Computed properties of Ni2BiS (Pmma)

The starting structure is a calculated one from the Alexandria database (agm005601368).

Method
Structure relaxed by r2SCAN+rVV10 in the program VASP.

Computing times, on virtual CPUs of a shared Intel Xeon server
Method | k-points | One run
r2SCAN+rVV10 (VASP) | 7×10×6 | not given
PBEsol+DMFT (w2dynamics) | 10×6×6 | 14 min on 8 CPUs
One run is the wall time to compute the 8-atom cell from scratch, at fixed geometry with those k-points, plus any analysis of its bands, orbitals and charges, which differs between methods. DMFT's k-points and times are for primitive cells, which can have fewer atoms, and one run covers its bands and all the iterations of its loop.

The properties listed below are for a state with no moment on Ni. The formation energy's elemental references include the S8 molecule. The density of states is a broadened average over interpolated bands, and can be 20% or more from the value at the Fermi level itself.

Properties
Formation energy (eV/atom): r2SCAN+rVV10 gives −0.281
Volume per atom (Å³): r2SCAN+rVV10 gives 17.55
Density of states at E_F (states/eV per atom): r2SCAN+rVV10 gives 0.55

It has no band gap in r2SCAN+rVV10. Dynamical mean-field theory (PBEsol+DMFT in w2dynamics; U = 8.5 eV and J = 0.93 eV on Ni d; a static U of 3 eV on S p) describes the paramagnet at 600 K. Such results depend on U and J, and some true Mott insulators stay metals. The paramagnet is a Fermi liquid. It has a mass enhancement of 1.2 and no large unscreened d moment.

Structure
The crystal is orthorhombic (Pmma). Its primitive cell in extended XYZ format, in Å:
8
Lattice="5.4081 0 0 0 3.9529 0 0 0 6.5691" pbc="T T T"
S 4.056 0 1.774
S 1.352 0 4.795
Ni 2.704 0 0
Ni 0 0 0
Ni 4.056 1.976 0.869
Ni 1.352 1.976 5.7
Bi 4.056 1.976 4.883
Bi 1.352 1.976 1.686